HfThF8 (I-4m2)

HfThF8 was built from ThCl4 (I41/amd) by replacing 50% of the Th by Hf in an ordered pattern, then replacing Cl by F.

Method
The geometry is from HSE06 (420 eV cutoff) under symmetry constraints. Single-point runs followed with r2SCAN+D3(BJ)+SOC. Values from r2SCAN follow a separate relaxation.

Computing times, on virtual CPUs of a shared AMD EPYC server
Method | k-points | One run
HSE06 | 6×6×6 | 50 s on 4 CPUs
r2SCAN | 6×6×6 | 46 s on 1 CPU
r2SCAN+D3(BJ)+SOC | 6×6×6 | 97 s on 4 CPUs
CAM-B3LYP+SOC | 3×3×3 | 1.9 min on 4 CPUs
One run is the wall time to compute the 10-atom cell from scratch, at fixed geometry with those k-points, plus any analysis of its bands, orbitals and charges, which differs between methods. Semilocal runs correct the energies, forces and stresses of CAM-B3LYP+SOC for a coarse k-mesh, and a single run's time leaves them out.

Structure
The crystal is tetragonal (I-4m2). Its primitive cell in extended XYZ format, in Å:
10
Lattice="-5.7361 0.1326 0 2.5615 -5.1341 0 1.5873 2.5007 4.914" pbc="T T T"
F 1.422 0.323 3.886
F -0.086 -3.106 3.322
F 2.648 -2.028 3.322
F -1.422 -0.323 3.886
F -1.901 -1.077 1.028
F 1.374 -4.034 1.592
F 1.187 -1.1 1.592
F -1.274 -3.925 1.028
Hf -2.868 0.066 2.457
Th 0 0 0

Properties
Property | Method and value
Band gap (eV) | HSE06 gives 9.24, r2SCAN gives 7.25, r2SCAN+D3(BJ)+SOC gives 7.20
Formation energy (eV/atom) | HSE06 gives −4.066, r2SCAN gives −4.193
Volume per atom (Å³) | HSE06 gives 14.30, r2SCAN gives 13.94
Harmonic-mean hole mass (m_e) | r2SCAN gives 2.86

In HSE06 the gap is nearly direct. CAM-B3LYP typically makes a semiconductor's gap 2.5 eV too wide. The hybrid CAM-B3LYP+SOC in a DFT program disagrees on the band gap, giving 12.52 eV.

Stability
At 0 K, HSE06 finds no imaginary vibration at the zone centre, though the machine-learned potential PET-MAD-S 1.6 finds it unstable, with imaginary vibration in a supercell of 80 atoms (down to 36i cm⁻¹).